Relaxed structures: VAlO3

Biaxial strain was applied to VAlO3 in the (0001) plane. Positive strain is tensile. The atoms and the rest of the lattice relaxed, so that the only stress is the imposed one.

VAlO3 (R-3), -1.5% biaxial strain in the (0001) plane, spin-polarized, relaxed in PBEsol (Quantum ESPRESSO):
{"group": "R-3", "cell": {"a": 4.77, "c": 13.803}, "sites": [["Al", "6c", 0, 0, 0.3485], ["O", "18f", 0.0085, 0.6955, 0.2546], ["V", "6c", 0, 0, 0.153]]}

VAlO3 (R-3), -3% biaxial strain in the (0001) plane, spin-polarized, relaxed in PBEsol (Quantum ESPRESSO):
{"group": "R-3", "cell": {"a": 4.697, "c": 13.968}, "sites": [["Al", "6c", 0, 0, 0.3468], ["O", "18f", 0.0092, 0.3175, 0.2546], ["V", "6c", 0, 0, 0.1558]]}

VAlO3 (R-3), -4.5% biaxial strain in the (0001) plane, spin-polarized, relaxed in PBEsol (Quantum ESPRESSO):
{"group": "R-3", "cell": {"a": 4.624, "c": 14.121}, "sites": [["Al", "6c", 0, 0, 0.3457], ["O", "18f", 0.0082, 0.6897, 0.2548], ["V", "6c", 0, 0, 0.1565]]}

VAlO3 (R-3), -4.5% biaxial strain in the (0001) plane, other dimensions held, spin-polarized, relaxed in PBEsol (Quantum ESPRESSO):
{"group": "R-3", "cell": {"a": 4.624, "c": 13.636}, "sites": [["Al", "6c", 0, 0, 0.3462], ["O", "18f", 0.0094, 0.6903, 0.2547], ["V", "6c", 0, 0, 0.1554]]}
